Relaxed structures: PtSSe

Biaxial strain was applied to a sheet of PtSSe in its plane. Positive strain is tensile. Only the atoms relaxed in the strained cells.

A sheet of PtSSe, relaxed in PBE (Quantum ESPRESSO):
6
Lattice="6.3333 0 0 0 3.6539 0 0 0 15.5534" pbc="T T F"
Se 3.695 0.913 6.459
S 0.525 2.74 6.551
Pt 1.54 0.913 7.769
Pt 4.793 2.74 7.785
S 5.809 0.913 9.003
Se 2.638 2.74 9.094

A sheet of PtSSe, +1% biaxial strain in its plane, relaxed in PBE (Quantum ESPRESSO):
6
Lattice="6.397 0 0 0 3.6904 0 0 0 15.5534" pbc="T T F"
Se 3.733 0.923 6.481
S 0.529 2.768 6.57
Pt 1.555 0.923 7.769
Pt 4.842 2.768 7.785
S 5.868 0.923 8.984
Se 2.664 2.768 9.073

A sheet of PtSSe, +2% biaxial strain in its plane, relaxed in PBE (Quantum ESPRESSO):
6
Lattice="6.4604 0 0 0 3.727 0 0 0 15.5534" pbc="T T F"
Se 3.77 0.932 6.502
S 0.534 2.795 6.589
Pt 1.57 0.932 7.769
Pt 4.89 2.795 7.785
S 5.926 0.932 8.965
Se 2.69 2.795 9.052

A sheet of PtSSe, +3% biaxial strain in its plane, relaxed in PBE (Quantum ESPRESSO):
6
Lattice="6.5237 0 0 0 3.7635 0 0 0 15.5534" pbc="T T F"
Se 3.808 0.941 6.522
S 0.539 2.823 6.607
Pt 1.586 0.941 7.769
Pt 4.938 2.823 7.785
S 5.985 0.941 8.946
Se 2.716 2.823 9.031
